Relaxed structures: YAgSeS

Biaxial strain was applied to YAgSeS in the (0001) plane. Positive strain is tensile. Indices refer to the conventional cell of the ordered crystal (P3m1). The atoms and the rest of the lattice relaxed, so that the only stress is the imposed one.

YAgSeS (P3m1), relaxed in r2SCAN (our DFT code):
{"group": "P3m1", "cell": {"a": 4.104, "c": 20.397}, "sites": [["Ag", "1a", 0, 0, 0.3285], ["Ag", "1a", 0, 0, 0.6768], ["Ag", "1a", 0, 0, 0.9961], ["S", "1a", 0, 0, 0.8747], ["S", "1c", "2/3", "1/3", 0.0537], ["S", "1c", "2/3", "1/3", 0.734], ["Se", "1a", 0, 0, 0.2027], ["Se", "1a", 0, 0, 0.55], ["Se", "1c", "2/3", "1/3", 0.3938], ["Y", "1b", "1/3", "2/3", 0.1283], ["Y", "1b", "1/3", "2/3", 0.476], ["Y", "1b", "1/3", "2/3", 0.8093]]}

YAgSeS (P3m1), relaxed in PBEsol (our DFT code):
{"group": "P3m1", "cell": {"a": 4.071, "c": 19.796}, "sites": [["Ag", "1a", 0, 0, 0.3315], ["Ag", "1a", 0, 0, 0.6804], ["Ag", "1a", 0, 0, 0.9991], ["S", "1a", 0, 0, 0.8752], ["S", "1c", "2/3", "1/3", 0.0508], ["S", "1c", "2/3", "1/3", 0.7316], ["Se", "1a", 0, 0, 0.2031], ["Se", "1a", 0, 0, 0.5509], ["Se", "1c", "2/3", "1/3", 0.3914], ["Y", "1b", "1/3", "2/3", 0.1266], ["Y", "1b", "1/3", "2/3", 0.4749], ["Y", "1b", "1/3", "2/3", 0.8084]]}

YAgSeS (P3m1), relaxed in MS-B86bl (VASP):
{"group": "P3m1", "cell": {"a": 4.134, "c": 20.324}, "sites": [["Ag", "1a", 0, 0, 0.3301], ["Ag", "1a", 0, 0, 0.6771], ["Ag", "1a", 0, 0, 0.9972], ["S", "1a", 0, 0, 0.8746], ["S", "1c", "2/3", "1/3", 0.0535], ["S", "1c", "2/3", "1/3", 0.7333], ["Se", "1a", 0, 0, 0.2033], ["Se", "1a", 0, 0, 0.5495], ["Se", "1c", "2/3", "1/3", 0.3925], ["Y", "1b", "1/3", "2/3", 0.1285], ["Y", "1b", "1/3", "2/3", 0.4751], ["Y", "1b", "1/3", "2/3", 0.8091]]}

YAgSeS (P3m1), -1% biaxial strain in the (0001) plane, relaxed in r2SCAN (our DFT code):
{"group": "P3m1", "cell": {"a": 4.063, "c": 20.595}, "sites": [["Ag", "1a", 0, 0, 0.3274], ["Ag", "1a", 0, 0, 0.6759], ["Ag", "1a", 0, 0, 0.9952], ["S", "1a", 0, 0, 0.8752], ["S", "1c", "2/3", "1/3", 0.0539], ["S", "1c", "2/3", "1/3", 0.7343], ["Se", "1a", 0, 0, 0.2031], ["Se", "1a", 0, 0, 0.5506], ["Se", "1c", "2/3", "1/3", 0.3942], ["Y", "1b", "1/3", "2/3", 0.1283], ["Y", "1b", "1/3", "2/3", 0.4763], ["Y", "1b", "1/3", "2/3", 0.8094]]}

YAgSeS (P3m1), -1% biaxial strain in the (0001) plane, relaxed in PBEsol (our DFT code):
{"group": "P3m1", "cell": {"a": 4.03, "c": 19.995}, "sites": [["Ag", "1a", 0, 0, 0.3301], ["Ag", "1a", 0, 0, 0.6796], ["Ag", "1a", 0, 0, 0.9981], ["S", "1a", 0, 0, 0.8758], ["S", "1c", "2/3", "1/3", 0.0509], ["S", "1c", "2/3", "1/3", 0.7319], ["Se", "1a", 0, 0, 0.2035], ["Se", "1a", 0, 0, 0.5516], ["Se", "1c", "2/3", "1/3", 0.3919], ["Y", "1b", "1/3", "2/3", 0.1266], ["Y", "1b", "1/3", "2/3", 0.4753], ["Y", "1b", "1/3", "2/3", 0.8085]]}

YAgSeS (P3m1), -1% biaxial strain in the (0001) plane, relaxed in MS-B86bl (VASP):
{"group": "P3m1", "cell": {"a": 4.093, "c": 20.509}, "sites": [["Ag", "1a", 0, 0, 0.3291], ["Ag", "1a", 0, 0, 0.6764], ["Ag", "1a", 0, 0, 0.9964], ["S", "1a", 0, 0, 0.8752], ["S", "1c", "2/3", "1/3", 0.0536], ["S", "1c", "2/3", "1/3", 0.7335], ["Se", "1a", 0, 0, 0.2037], ["Se", "1a", 0, 0, 0.5501], ["Se", "1c", "2/3", "1/3", 0.3928], ["Y", "1b", "1/3", "2/3", 0.1285], ["Y", "1b", "1/3", "2/3", 0.4754], ["Y", "1b", "1/3", "2/3", 0.8091]]}

YAgSeS (P3m1), -0.5% biaxial strain in the (0001) plane, relaxed in r2SCAN (our DFT code):
{"group": "P3m1", "cell": {"a": 4.083, "c": 20.495}, "sites": [["Ag", "1a", 0, 0, 0.328], ["Ag", "1a", 0, 0, 0.6763], ["Ag", "1a", 0, 0, 0.9957], ["S", "1a", 0, 0, 0.875], ["S", "1c", "2/3", "1/3", 0.0538], ["S", "1c", "2/3", "1/3", 0.7341], ["Se", "1a", 0, 0, 0.2029], ["Se", "1a", 0, 0, 0.5503], ["Se", "1c", "2/3", "1/3", 0.394], ["Y", "1b", "1/3", "2/3", 0.1283], ["Y", "1b", "1/3", "2/3", 0.4761], ["Y", "1b", "1/3", "2/3", 0.8093]]}

YAgSeS (P3m1), -0.5% biaxial strain in the (0001) plane, relaxed in PBEsol (our DFT code):
{"group": "P3m1", "cell": {"a": 4.05, "c": 19.895}, "sites": [["Ag", "1a", 0, 0, 0.3308], ["Ag", "1a", 0, 0, 0.68], ["Ag", "1a", 0, 0, 0.9986], ["S", "1a", 0, 0, 0.8755], ["S", "1c", "2/3", "1/3", 0.0508], ["S", "1c", "2/3", "1/3", 0.7317], ["Se", "1a", 0, 0, 0.2033], ["Se", "1a", 0, 0, 0.5513], ["Se", "1c", "2/3", "1/3", 0.3916], ["Y", "1b", "1/3", "2/3", 0.1266], ["Y", "1b", "1/3", "2/3", 0.4751], ["Y", "1b", "1/3", "2/3", 0.8084]]}

YAgSeS (P3m1), -0.5% biaxial strain in the (0001) plane, relaxed in MS-B86bl (VASP):
{"group": "P3m1", "cell": {"a": 4.114, "c": 20.414}, "sites": [["Ag", "1a", 0, 0, 0.3296], ["Ag", "1a", 0, 0, 0.6768], ["Ag", "1a", 0, 0, 0.9968], ["S", "1a", 0, 0, 0.8749], ["S", "1c", "2/3", "1/3", 0.0535], ["S", "1c", "2/3", "1/3", 0.7334], ["Se", "1a", 0, 0, 0.2035], ["Se", "1a", 0, 0, 0.5498], ["Se", "1c", "2/3", "1/3", 0.3926], ["Y", "1b", "1/3", "2/3", 0.1285], ["Y", "1b", "1/3", "2/3", 0.4752], ["Y", "1b", "1/3", "2/3", 0.8091]]}

YAgSeS (P3m1), +0.5% biaxial strain in the (0001) plane, relaxed in r2SCAN (our DFT code):
{"group": "P3m1", "cell": {"a": 4.124, "c": 20.301}, "sites": [["Ag", "1a", 0, 0, 0.3291], ["Ag", "1a", 0, 0, 0.6772], ["Ag", "1a", 0, 0, 0.9965], ["S", "1a", 0, 0, 0.8744], ["S", "1c", "2/3", "1/3", 0.0536], ["S", "1c", "2/3", "1/3", 0.7339], ["Se", "1a", 0, 0, 0.2025], ["Se", "1a", 0, 0, 0.5497], ["Se", "1c", "2/3", "1/3", 0.3936], ["Y", "1b", "1/3", "2/3", 0.1282], ["Y", "1b", "1/3", "2/3", 0.4759], ["Y", "1b", "1/3", "2/3", 0.8093]]}

YAgSeS (P3m1), +0.5% biaxial strain in the (0001) plane, relaxed in PBEsol (our DFT code):
{"group": "P3m1", "cell": {"a": 4.091, "c": 19.7}, "sites": [["Ag", "1a", 0, 0, 0.3321], ["Ag", "1a", 0, 0, 0.6808], ["Ag", "1a", 0, 0, 0.9995], ["S", "1a", 0, 0, 0.8749], ["S", "1c", "2/3", "1/3", 0.0507], ["S", "1c", "2/3", "1/3", 0.7314], ["Se", "1a", 0, 0, 0.203], ["Se", "1a", 0, 0, 0.5505], ["Se", "1c", "2/3", "1/3", 0.3911], ["Y", "1b", "1/3", "2/3", 0.1267], ["Y", "1b", "1/3", "2/3", 0.4747], ["Y", "1b", "1/3", "2/3", 0.8083]]}

YAgSeS (P3m1), +0.5% biaxial strain in the (0001) plane, relaxed in MS-B86bl (VASP):
{"group": "P3m1", "cell": {"a": 4.155, "c": 20.236}, "sites": [["Ag", "1a", 0, 0, 0.3306], ["Ag", "1a", 0, 0, 0.6774], ["Ag", "1a", 0, 0, 0.9975], ["S", "1a", 0, 0, 0.8743], ["S", "1c", "2/3", "1/3", 0.0535], ["S", "1c", "2/3", "1/3", 0.7333], ["Se", "1a", 0, 0, 0.2031], ["Se", "1a", 0, 0, 0.5492], ["Se", "1c", "2/3", "1/3", 0.3923], ["Y", "1b", "1/3", "2/3", 0.1285], ["Y", "1b", "1/3", "2/3", 0.475], ["Y", "1b", "1/3", "2/3", 0.8091]]}

YAgSeS (P3m1), +1% biaxial strain in the (0001) plane, relaxed in r2SCAN (our DFT code):
{"group": "P3m1", "cell": {"a": 4.145, "c": 20.206}, "sites": [["Ag", "1a", 0, 0, 0.3297], ["Ag", "1a", 0, 0, 0.6776], ["Ag", "1a", 0, 0, 0.997], ["S", "1a", 0, 0, 0.8741], ["S", "1c", "2/3", "1/3", 0.0535], ["S", "1c", "2/3", "1/3", 0.7338], ["Se", "1a", 0, 0, 0.2022], ["Se", "1a", 0, 0, 0.5493], ["Se", "1c", "2/3", "1/3", 0.3934], ["Y", "1b", "1/3", "2/3", 0.1282], ["Y", "1b", "1/3", "2/3", 0.4757], ["Y", "1b", "1/3", "2/3", 0.8092]]}

YAgSeS (P3m1), +1% biaxial strain in the (0001) plane, relaxed in PBEsol (our DFT code):
{"group": "P3m1", "cell": {"a": 4.111, "c": 19.605}, "sites": [["Ag", "1a", 0, 0, 0.3328], ["Ag", "1a", 0, 0, 0.6812], ["Ag", "1a", 0, 0, 0], ["S", "1a", 0, 0, 0.8746], ["S", "1c", "2/3", "1/3", 0.0506], ["S", "1c", "2/3", "1/3", 0.7313], ["Se", "1a", 0, 0, 0.2028], ["Se", "1a", 0, 0, 0.5501], ["Se", "1c", "2/3", "1/3", 0.3909], ["Y", "1b", "1/3", "2/3", 0.1267], ["Y", "1b", "1/3", "2/3", 0.4745], ["Y", "1b", "1/3", "2/3", 0.8083]]}

YAgSeS (P3m1), +1% biaxial strain in the (0001) plane, relaxed in MS-B86bl (VASP):
{"group": "P3m1", "cell": {"a": 4.176, "c": 20.146}, "sites": [["Ag", "1a", 0, 0, 0.3312], ["Ag", "1a", 0, 0, 0.6777], ["Ag", "1a", 0, 0, 0.998], ["S", "1a", 0, 0, 0.874], ["S", "1c", "2/3", "1/3", 0.0535], ["S", "1c", "2/3", "1/3", 0.7332], ["Se", "1a", 0, 0, 0.2029], ["Se", "1a", 0, 0, 0.5488], ["Se", "1c", "2/3", "1/3", 0.3921], ["Y", "1b", "1/3", "2/3", 0.1286], ["Y", "1b", "1/3", "2/3", 0.4748], ["Y", "1b", "1/3", "2/3", 0.809]]}

YAgSeS (P3m1), +1% biaxial strain in the (0001) plane, other dimensions held, relaxed in r2SCAN (our DFT code):
{"group": "P3m1", "cell": {"a": 4.145, "c": 20.397}, "sites": [["Ag", "1a", 0, 0, 0.329], ["Ag", "1a", 0, 0, 0.677], ["Ag", "1a", 0, 0, 0.9963], ["S", "1a", 0, 0, 0.8741], ["S", "1c", "2/3", "1/3", 0.054], ["S", "1c", "2/3", "1/3", 0.7343], ["Se", "1a", 0, 0, 0.2022], ["Se", "1a", 0, 0, 0.5493], ["Se", "1c", "2/3", "1/3", 0.3939], ["Y", "1b", "1/3", "2/3", 0.1284], ["Y", "1b", "1/3", "2/3", 0.4759], ["Y", "1b", "1/3", "2/3", 0.8094]]}

YAgSeS (P3m1), +1% biaxial strain in the (0001) plane, other dimensions held, relaxed in PBEsol (our DFT code):
{"group": "P3m1", "cell": {"a": 4.111, "c": 19.796}, "sites": [["Ag", "1a", 0, 0, 0.332], ["Ag", "1a", 0, 0, 0.6806], ["Ag", "1a", 0, 0, 0.9994], ["S", "1a", 0, 0, 0.8747], ["S", "1c", "2/3", "1/3", 0.0511], ["S", "1c", "2/3", "1/3", 0.7318], ["Se", "1a", 0, 0, 0.2028], ["Se", "1a", 0, 0, 0.5502], ["Se", "1c", "2/3", "1/3", 0.3913], ["Y", "1b", "1/3", "2/3", 0.1268], ["Y", "1b", "1/3", "2/3", 0.4748], ["Y", "1b", "1/3", "2/3", 0.8085]]}

YAgSeS (P3m1), +1% biaxial strain in the (0001) plane, other dimensions held, relaxed in MS-B86bl (VASP):
{"group": "P3m1", "cell": {"a": 4.176, "c": 20.325}, "sites": [["Ag", "1a", 0, 0, 0.3305], ["Ag", "1a", 0, 0, 0.6772], ["Ag", "1a", 0, 0, 0.9973], ["S", "1a", 0, 0, 0.874], ["S", "1c", "2/3", "1/3", 0.0539], ["S", "1c", "2/3", "1/3", 0.7337], ["Se", "1a", 0, 0, 0.2029], ["Se", "1a", 0, 0, 0.5488], ["Se", "1c", "2/3", "1/3", 0.3926], ["Y", "1b", "1/3", "2/3", 0.1287], ["Y", "1b", "1/3", "2/3", 0.4751], ["Y", "1b", "1/3", "2/3", 0.8092]]}
